Relaxed structures: Ag3PO4

A uniaxial stress strained Ag3PO4 along [001]. Positive strain is tensile. The atoms and the rest of the lattice relaxed, so that the only stress is the imposed one.

Ag3PO4 (P-43n), unstable to distortion according to a learned potential, relaxed in HSE06 (VASP):
{"group": "P-43n", "cell": {"a": 6.059}, "sites": [["Ag", "6c", 0, 0.25, 0.5], ["O", "8e", 0.1473, 0.1473, 0.1473], ["P", "2a", 0, 0, 0]]}

Ag3PO4 (P-43n), unstable to distortion according to a learned potential, relaxed in SCAN (VASP):
{"group": "P-43n", "cell": {"a": 5.998}, "sites": [["Ag", "6c", 0, 0.25, 0.5], ["O", "8e", 0.1489, 0.1489, 0.1489], ["P", "2a", 0, 0, 0]]}

Ag3PO4 (P-43n), -1.6% uniaxial strain along [001], relaxed in HSE06 (VASP):
{"group": "P-42c", "cell": {"a": 6.097, "c": 5.962}, "sites": [["Ag", "2e", 0, 0, 0], ["Ag", "4h", 0.2508, 0.5, 0.75], ["O", "8n", 0.1459, 0.3528, 0.1009], ["P", "2d", 0, 0.5, 0.25]]}

Ag3PO4 (P-43n), -1.6% uniaxial strain along [001], relaxed in PBEsol (VASP):
{"group": "P-42c", "cell": {"a": 6.012, "c": 5.876}, "sites": [["Ag", "2e", 0, 0, 0], ["Ag", "4h", 0.2524, 0.5, 0.75], ["O", "8n", 0.1495, 0.3489, 0.0974], ["P", "2d", 0, 0.5, 0.25]]}

Ag3PO4 (P-43n), -1.6% uniaxial strain along [001], relaxed in r2SCAN (VASP):
{"group": "P-42c", "cell": {"a": 6.055, "c": 5.92}, "sites": [["Ag", "2e", 0, 0, 0], ["Ag", "4h", 0.2525, 0.5, 0.75], ["O", "8n", 0.1473, 0.3513, 0.0997], ["P", "2d", 0, 0.5, 0.25]]}

Ag3PO4 (P-43n), -0.8% uniaxial strain along [001], relaxed in HSE06 (VASP):
{"group": "P-42c", "cell": {"a": 6.078, "c": 6.01}, "sites": [["Ag", "2e", 0, 0, 0], ["Ag", "4h", 0.2503, 0.5, 0.75], ["O", "8n", 0.1466, 0.3528, 0.1018], ["P", "2d", 0, 0.5, 0.25]]}

Ag3PO4 (P-43n), -0.8% uniaxial strain along [001], relaxed in PBEsol (VASP):
{"group": "P-42c", "cell": {"a": 5.991, "c": 5.924}, "sites": [["Ag", "2e", 0, 0, 0], ["Ag", "4h", 0.251, 0.5, 0.75], ["O", "8n", 0.1503, 0.349, 0.0982], ["P", "2d", 0, 0.5, 0.25]]}

Ag3PO4 (P-43n), -0.8% uniaxial strain along [001], relaxed in r2SCAN (VASP):
{"group": "P-42c", "cell": {"a": 6.036, "c": 5.968}, "sites": [["Ag", "2e", 0, 0, 0], ["Ag", "4h", 0.251, 0.5, 0.75], ["O", "8n", 0.148, 0.3513, 0.1005], ["P", "2d", 0, 0.5, 0.25]]}

Ag3PO4 (P-43n), +0.8% uniaxial strain along [001], relaxed in HSE06 (VASP):
{"group": "P-42c", "cell": {"a": 6.04, "c": 6.107}, "sites": [["Ag", "2e", 0, 0, 0], ["Ag", "4h", 0.2499, 0.5, 0.75], ["O", "8n", 0.1479, 0.3526, 0.1037], ["P", "2d", 0, 0.5, 0.25]]}

Ag3PO4 (P-43n), +0.8% uniaxial strain along [001], relaxed in PBEsol (VASP):
{"group": "P-42c", "cell": {"a": 5.952, "c": 6.02}, "sites": [["Ag", "2e", 0, 0, 0], ["Ag", "4h", 0.2494, 0.5, 0.75], ["O", "8n", 0.1517, 0.3491, 0.0999], ["P", "2d", 0, 0.5, 0.25]]}

Ag3PO4 (P-43n), +0.8% uniaxial strain along [001], relaxed in r2SCAN (VASP):
{"group": "P-42c", "cell": {"a": 5.998, "c": 6.065}, "sites": [["Ag", "2e", 0, 0, 0], ["Ag", "4h", 0.2493, 0.5, 0.75], ["O", "8n", 0.1493, 0.3514, 0.1022], ["P", "2d", 0, 0.5, 0.25]]}

Ag3PO4 (P-43n), +1.6% uniaxial strain along [001], relaxed in HSE06 (VASP):
{"group": "P-42c", "cell": {"a": 6.022, "c": 6.156}, "sites": [["Ag", "2e", 0, 0, 0], ["Ag", "4h", 0.2501, 0.5, 0.75], ["O", "8n", 0.1486, 0.3525, 0.1046], ["P", "2d", 0, 0.5, 0.25]]}

Ag3PO4 (P-43n), +1.6% uniaxial strain along [001], relaxed in PBEsol (VASP):
{"group": "P-42c", "cell": {"a": 5.934, "c": 6.067}, "sites": [["Ag", "2e", 0, 0, 0], ["Ag", "4h", 0.2494, 0.5, 0.75], ["O", "8n", 0.1524, 0.349, 0.1007], ["P", "2d", 0, 0.5, 0.25]]}

Ag3PO4 (P-43n), +1.6% uniaxial strain along [001], relaxed in r2SCAN (VASP):
{"group": "P-42c", "cell": {"a": 5.979, "c": 6.113}, "sites": [["Ag", "2e", 0, 0, 0], ["Ag", "4h", 0.2486, 0.5, 0.75], ["O", "8n", 0.15, 0.3513, 0.1031], ["P", "2d", 0, 0.5, 0.25]]}

Ag3PO4 (P-43n), +1.6% uniaxial strain along [001], relaxed in SCAN (VASP):
{"group": "P-42c", "cell": {"a": 5.963, "c": 6.094}, "sites": [["Ag", "2e", 0, 0, 0], ["Ag", "4h", 0.2492, 0.5, 0.75], ["O", "8n", 0.1502, 0.351, 0.1028], ["P", "2d", 0, 0.5, 0.25]]}

Ag3PO4 (P-43n), +1.6% uniaxial strain along [001], other dimensions held, relaxed in HSE06 (VASP):
{"group": "P-42c", "cell": {"a": 6.059, "c": 6.156}, "sites": [["Ag", "2e", 0, 0, 0], ["Ag", "4h", 0.2502, 0.5, 0.75], ["O", "8n", 0.1477, 0.353, 0.1047], ["P", "2d", 0, 0.5, 0.25]]}

Ag3PO4 (P-43n), +1.6% uniaxial strain along [001], other dimensions held, relaxed in PBEsol (VASP):
{"group": "P-42c", "cell": {"a": 5.972, "c": 6.067}, "sites": [["Ag", "2e", 0, 0, 0], ["Ag", "4h", 0.2496, 0.5, 0.75], ["O", "8n", 0.1514, 0.3495, 0.1008], ["P", "2d", 0, 0.5, 0.25]]}

Ag3PO4 (P-43n), +1.6% uniaxial strain along [001], other dimensions held, relaxed in r2SCAN (VASP):
{"group": "P-42c", "cell": {"a": 6.016, "c": 6.113}, "sites": [["Ag", "2e", 0, 0, 0], ["Ag", "4h", 0.2493, 0.5, 0.75], ["O", "8n", 0.1491, 0.3518, 0.1031], ["P", "2d", 0, 0.5, 0.25]]}
